Relaxed structures: Cs2Ag2ZrS3Se

One point defect at a time was put into Cs2Ag2ZrS3Se: Ag vacancy (site 1 of 2); Zr-on-Ag antisite (site 2 of 2); O interstitial. The perfect cell has 36 atoms. Its lattice was held, and the atoms relaxed.

Cs2Ag2ZrS3Se (P1), relaxed in r2SCAN:
36
Lattice="6.1882 3.1122 7.0804 -6.2549 -3.1058 7.0953 -0.1209 -12.4109 -0.006" pbc="T T T"
S 0.131 -9.465 2.163
S 0.192 -3.26 2.166
Zr 1.514 -10.865 3.574
Ag -1.57 -10.82 3.589
Ag 1.484 -7.774 3.595
Zr 1.574 -4.66 3.577
Ag -1.51 -4.615 3.592
Ag 1.545 -1.568 3.598
S 0.118 -12.245 4.998
S -3.286 -9.477 4.992
S 2.905 -9.471 4.983
S 0.179 -6.04 5.001
S -3.226 -3.272 4.995
S 2.965 -3.265 4.986
Cs -3.019 -12.426 7.08
Cs -0.14 -9.285 7.066
Cs 6.052 -9.279 7.057
Cs -2.959 -6.221 7.083
Cs 3.233 -6.214 7.074
Cs -0.079 -3.08 7.069
Cs 6.112 -3.074 7.06
Cs 3.293 -0.009 7.077
Se -3.225 -9.253 9.184
Se 2.966 -9.247 9.176
Se -3.164 -3.048 9.188
Se 3.027 -3.041 9.179
S 0.128 -6.359 9.252
S 0.188 -0.154 9.255
Ag 1.421 -10.873 10.681
Zr 1.511 -7.759 10.663
Ag -1.573 -7.714 10.679
Ag 1.481 -4.668 10.684
Zr 1.571 -1.554 10.666
Ag -1.513 -1.509 10.682
S 0.115 -9.139 12.088
S 0.175 -2.934 12.091

A neutral Ag vacancy (site 1 of 2) in Cs2Ag2ZrS3Se (P1), 36-atom cell, relaxed in r2SCAN:
35
Lattice="6.1882 3.1122 7.0804 -6.2549 -3.1058 7.0953 -0.1209 -12.4109 -0.006" pbc="T T T"
Cs -0.021 -0.056 0.052
S 0.3 -3.213 2.089
S 0.167 -9.466 2.189
Ag 1.58 -1.576 3.539
Zr 1.544 -10.876 3.585
Ag -1.568 -10.815 3.589
Ag 1.545 -7.786 3.637
Zr 1.526 -4.668 3.555
S 0.138 -12.265 4.975
S -3.306 -9.462 4.972
S 2.941 -9.506 5.007
S 0.271 -6.102 5.023
S 2.94 -3.282 4.973
S -3.357 -3.201 5.064
Cs -0.14 -9.265 7.037
Cs -2.928 -6.223 6.992
Cs -0.106 -3.086 6.971
Cs -3.022 -12.444 7.054
Cs 3.23 -6.189 7.099
Cs 6.081 -3.048 7.113
Cs 3.329 -0.031 7.152
Se 2.932 -9.26 9.218
Se -3.227 -9.249 9.17
S 0.097 -6.382 9.247
Se 2.979 -3.072 9.175
Se -3.119 -3.026 9.194
S 0.21 -0.16 9.241
Ag 1.436 -4.658 10.619
Ag 1.332 -10.868 10.749
Zr 1.485 -7.752 10.675
Ag -1.608 -7.695 10.674
Ag -1.475 -1.481 10.677
Zr 1.615 -1.541 10.676
S 0.073 -9.094 12.112
S 0.185 -2.926 12.076

A neutral Ag vacancy (site 1 of 2) in Cs2Ag2ZrS3Se (P1), 36-atom cell, relaxed in PBEsol:
35
Lattice="6.0744 3.0547 6.9408 -6.1415 -3.0492 6.9571 -0.1241 -12.1725 -0.0053" pbc="T T T"
Cs -0.015 -0.054 0.048
S 0.268 -3.131 2.019
S 0.127 -9.258 2.136
Zr 1.509 -10.665 3.514
Ag -1.543 -10.611 3.524
Zr 1.489 -4.576 3.485
Ag 1.539 -1.545 3.471
Ag 1.506 -7.638 3.568
S -3.223 -9.26 4.892
S 2.907 -9.298 4.921
S 2.898 -3.191 4.89
S 0.226 0.124 4.899
S 0.242 -6.003 4.955
S -3.279 -3.124 5.003
Cs -0.097 -3.029 6.847
Cs -2.982 -12.212 6.918
Cs -0.131 -9.084 6.904
Cs -2.887 -6.108 6.864
Cs 3.158 -6.072 6.957
Cs 5.977 -2.982 6.954
Cs 3.258 -0.031 6.992
Se -3.16 -9.097 8.974
Se 2.898 -9.103 9.02
Se -3.046 -2.994 8.995
Se 2.95 -3.022 8.965
S 0.065 -6.23 9.057
S 0.186 -0.128 9.053
Ag 1.432 -4.57 10.412
Ag 1.321 -10.658 10.542
Ag -1.587 -7.555 10.466
Zr 1.45 -7.602 10.466
Ag -1.446 -1.465 10.466
Zr 1.587 -1.51 10.468
S 0.163 -2.898 11.85
S 0.039 -8.944 11.885

A neutral Zr-on-Ag antisite (site 2 of 2) in Cs2Ag2ZrS3Se (P1), 36-atom cell, spin-polarized, relaxed in r2SCAN:
36
Lattice="6.1882 3.1122 7.0804 -6.2549 -3.1058 7.0953 -0.1209 -12.4109 -0.006" pbc="T T T"
Cs -0.099 -6.271 0.087
S 0.14 -9.455 2.161
S 0.182 -3.26 2.162
Zr 1.514 -10.86 3.577
Ag -1.58 -10.816 3.553
Ag 1.504 -7.771 3.598
Zr 1.572 -4.652 3.575
Ag -1.527 -4.572 3.602
Ag 1.528 -1.558 3.592
S 0.1 -12.228 4.993
S 2.915 -9.48 4.991
S -3.294 -9.358 4.992
S 0.168 -6.038 4.982
S -3.237 -3.268 5.031
S 2.955 -3.251 4.987
Cs 3.266 -6.288 6.979
Cs -0.118 -3.002 6.977
Cs -3.024 -12.389 7.068
Cs -0.133 -9.259 7.086
Cs 3.287 -0.057 7.09
Cs 6.176 3.061 7.066
Cs -2.917 -6.17 7.155
Se 2.973 -9.264 9.162
Se -3.201 -9.237 9.201
S 0.142 -6.255 9.239
Se 3.017 -3.157 9.17
Se -3.161 -3.042 9.196
S 0.186 -0.148 9.229
Ag 1.411 -10.879 10.688
Zr 1.51 -7.796 10.666
Ag -1.558 -7.695 10.714
Zr 1.497 -4.69 10.673
Ag -1.504 -1.482 10.662
Zr 1.57 -1.533 10.664
S 0.105 -9.147 12.114
S 0.182 -3.071 12.087

A neutral Zr-on-Ag antisite (site 2 of 2) in Cs2Ag2ZrS3Se (P1), 36-atom cell, spin-polarized, relaxed in PBEsol:
36
Lattice="6.0744 3.0547 6.9408 -6.1415 -3.0492 6.9571 -0.1241 -12.1725 -0.0053" pbc="T T T"
Cs -0.091 -6.146 0.082
S 0.103 -9.243 2.11
S 0.155 -3.167 2.107
Ag -1.555 -10.607 3.491
Zr 1.48 -10.648 3.506
Ag 1.475 -7.62 3.53
Zr 1.543 -4.559 3.504
Ag -1.496 -4.488 3.531
Ag 1.505 -1.527 3.523
S 0.07 -12.017 4.909
S 2.88 -9.272 4.907
S -3.225 -9.183 4.909
S 0.137 -5.941 4.899
S -3.152 -3.171 4.949
S 2.926 -3.161 4.905
Cs -0.107 -2.944 6.844
Cs -2.982 -12.155 6.931
Cs -0.125 -9.088 6.944
Cs 3.188 -6.164 6.85
Cs 3.221 -0.056 6.943
Cs -2.873 -6.066 7
Se -3.123 -9.083 9.004
Se 2.942 -9.125 8.968
S 0.119 -6.155 9.029
Se 2.973 -3.097 8.979
Se -3.085 -3.004 8.993
S 0.154 -0.109 9.041
Ag 1.383 -10.672 10.483
Zr 1.48 -7.673 10.455
Ag -1.53 -7.543 10.504
Zr 1.448 -4.604 10.462
Ag -1.477 -1.467 10.459
Zr 1.54 -1.481 10.459
S 0.071 -9.006 11.891
S 0.154 -2.999 11.873
Cs -0.072 -0.034 13.885

A neutral O interstitial in Cs2Ag2ZrS3Se (P1), 36-atom cell, relaxed in r2SCAN:
37
Lattice="6.1882 3.1122 7.0804 -6.2549 -3.1058 7.0953 -0.1209 -12.4109 -0.006" pbc="T T T"
S 0.116 -9.465 2.184
S 0.246 -3.272 2.178
Ag -1.558 -10.869 3.598
Zr 1.507 -10.877 3.583
Ag 1.501 -7.784 3.599
Zr 1.63 -4.669 3.599
Ag 1.591 -1.582 3.618
Ag -1.406 -4.557 3.685
S -3.239 -3.3 4.913
S -3.262 -9.542 5.036
S 2.884 -9.487 5.009
S 0.248 -6.043 5.049
S 3.017 -3.276 5.012
S 0.252 0.138 5.012
Cs 3.262 -6.315 7.024
Cs -2.95 -6.217 7.046
Cs -0.102 -3.048 7.044
Cs -3.017 -12.45 7.098
Cs -6.265 -9.284 7.058
Cs -0.129 -9.342 7.105
Cs 3.342 -0.022 7.069
O 2.19 -2.211 8.669
Se -3.192 -9.268 9.2
Se 2.993 -9.288 9.186
Se -3.167 -3.049 9.188
S 0.161 -6.396 9.256
S 0.057 -0.037 9.309
Se 3.384 -3.401 9.479
Zr 1.556 -1.552 10.504
Ag 1.399 -10.879 10.696
Zr 1.54 -7.801 10.673
Ag -1.538 -7.723 10.691
Ag -1.535 -1.487 10.695
Ag 1.419 -4.767 10.797
S 0.185 -2.924 12.012
S 0.134 -9.149 12.114
Cs -0.044 -0.008 14.133

A neutral O interstitial in Cs2Ag2ZrS3Se (P1), 36-atom cell, relaxed in PBEsol:
37
Lattice="6.0744 3.0547 6.9408 -6.1415 -3.0492 6.9571 -0.1241 -12.1725 -0.0053" pbc="T T T"
S 0.077 -9.248 2.135
S 0.203 -3.184 2.135
Ag -1.534 -10.658 3.537
Zr 1.475 -10.661 3.511
Ag 1.471 -7.632 3.535
Zr 1.594 -4.578 3.532
Ag 1.56 -1.55 3.548
Ag -1.393 -4.499 3.62
S -3.167 -3.222 4.844
S 2.855 -9.275 4.923
S 2.983 -3.186 4.924
S 0.228 0.118 4.928
S -3.187 -9.343 4.967
S 0.219 -5.951 4.975
Cs -6.146 -9.1 6.919
Cs 3.185 -6.196 6.888
Cs -2.912 -6.1 6.922
Cs -0.118 -2.986 6.885
Cs 3.285 -0.003 6.914
Cs -2.979 -12.217 6.958
Cs -0.119 -9.162 6.97
O 2.154 -2.176 8.44
Se -3.12 -9.114 9.003
Se 2.954 -9.132 8.994
Se -3.087 -3.011 8.993
S 0.131 -6.243 9.072
S 0.042 -0.023 9.097
Se 3.338 -3.358 9.275
Zr 1.537 -1.536 10.29
Ag 1.365 -10.681 10.487
Zr 1.504 -7.653 10.469
Ag -1.514 -7.578 10.484
Ag -1.497 -1.454 10.484
Ag 1.419 -4.669 10.591
S 0.16 -2.886 11.8
S 0.097 -9.003 11.891
Cs -0.034 -0.007 13.858
